Orthorhombic Sr2AuSn from first principles

Sr2AuSn was built from Sr2AuAl (Amm2) by replacing Al by Sn.

How was it computed?
We optimised the atoms and lattice with plane-wave r2SCAN in our DFT code, keeping the symmetry. For comparison we relaxed it with the hybrid HSE06 (our DFT code), PBEsol (our DFT code) and the machine-learned potential MACE-MPA-0.

Computing times, on virtual CPUs of a shared AMD EPYC server
Method | k-points | One run
r2SCAN (our DFT code) | 8×8×8 | 90 s on 1 CPU
r2SCAN (VASP) | 8×8×8 | not given
PBEsol (our DFT code) | 8×8×8 | 52 s on 1 CPU
r2SCAN+SOC (our DFT code) | 8×8×8 | 2.1 min on 2 CPUs
mBEEF (VASP) | 8×8×8 | not given
HSEsol (our DFT code) | 7×7×7 | 71 s on 4 CPUs
HSE06 (our DFT code) | 7×7×7 | 68 s on 4 CPUs
MACE-MPA-0 | n/a | under 1 s on 1 CPU
One run is the wall time to compute the 4-atom cell from scratch, at fixed geometry with those k-points, plus any analysis of its bands, orbitals and charges, which differs between methods.

The Fermi velocity is from interpolated bands, which at times puts it 10 to 20% too low. HSE06 tends to make a metal's bands too wide and its moments too large, so a GGA is often nearer to measurement. The density of states is a broadened average over interpolated bands, and can be 20% or more from the value at the Fermi level itself.

Where are the atoms?
The crystal is orthorhombic (Amm2). Its primitive cell in fractional coordinates:
a, b, c = 4.773, 6.156, 6.156 Å; α, β, γ = 46.51°, 90°, 90°
Sn 0.5 0.415 0.415
Sr 0 0.9956 0.9956
Sr 0.5 0.7126 0.7126
Au 0 0.2876 0.2876

What does the calculation predict?
Property | Method and value
Formation energy (eV/atom) | r2SCAN gives −0.719, HSE06 gives −0.640, PBEsol gives −0.649, MACE-MPA-0 gives −0.670
Volume per atom (Å³) | r2SCAN gives 32.80, HSE06 gives 33.40, PBEsol gives 31.57, MACE-MPA-0 gives 33.19
Bulk modulus (GPa) | r2SCAN gives 37, HSE06 gives 34, PBEsol gives 37, MACE-MPA-0 gives 30
Density of states at E_F (states/eV per atom) | r2SCAN gives 0.69, HSE06 gives 0.57, PBEsol gives 0.80
Shear modulus (GPa) | r2SCAN gives 16, HSE06 gives 17, PBEsol gives 14, MACE-MPA-0 gives 14
Debye temperature from elasticity (K) | r2SCAN gives 166, HSE06 gives 171, PBEsol gives 157, MACE-MPA-0 gives 157
Highest phonon at Γ (cm⁻¹) | HSE06 gives 145, PBEsol gives 146, MACE-MPA-0 gives 120
Mean Fermi velocity (10⁵ m/s) | r2SCAN gives 3.4, HSE06 gives 4.1, PBEsol gives 3.3

It has no band gap in r2SCAN. It has none in HSEsol or HSE06 either.

What is known of its stability?
At 0 K, PBEsol finds no imaginary vibration at the zone centre.